Relaxed structures: YOF

Films of YOF with (0001) faces were cut to different thicknesses. Each has the bulk's composition, and bare surfaces. Indices refer to the conventional cell of the ordered crystal (R-3m). The in-plane lattice was held at the bulk's, and all atoms relaxed.

The (0001) surface of YOF (R-3m), 6.3 Å film, relaxed in PBEsol (VASP):
6
Lattice="3.7734 0 0 -1.8867 3.2679 0 0 0 17.5707" pbc="T T F"
O 0 2.179 6.522
Y 0 0 7.093
F 1.887 1.089 8.163
F 0 0 9.407
Y 1.887 1.089 10.478
O 0 2.179 11.049

The (0001) surface of YOF (R-3m), 12.5 Å film, relaxed in PBEsol (VASP):
12
Lattice="3.7734 0 0 -1.8867 3.2679 0 0 0 23.8409" pbc="T T F"
O 0 2.179 6.515
Y 0 0 7.089
F 1.887 1.089 8.143
F 0 0 9.449
Y 1.887 1.089 10.512
O 0 2.179 11.065
O 1.887 1.089 12.776
Y 0 2.179 13.329
F 0 0 14.392
F 0 2.179 15.698
Y 0 0 16.752
O 1.887 1.089 17.326

The (0001) surface of YOF (R-3m), 18.8 Å film, relaxed in PBEsol (VASP):
18
Lattice="3.7734 0 0 -1.8867 3.2679 0 0 0 30.111" pbc="T T F"
O 0 2.179 6.509
Y 0 0 7.082
F 1.887 1.089 8.137
F 0 0 9.444
Y 1.887 1.089 10.507
O 0 2.179 11.062
O 1.887 1.089 12.767
Y 0 2.179 13.321
F 0 0 14.368
F 0 2.179 15.742
Y 0 0 16.79
O 1.887 1.089 17.344
O 0 0 19.049
Y 1.887 1.089 19.604
F 0 2.179 20.667
F 1.887 1.089 21.974
Y 0 2.179 23.029
O 0 0 23.602
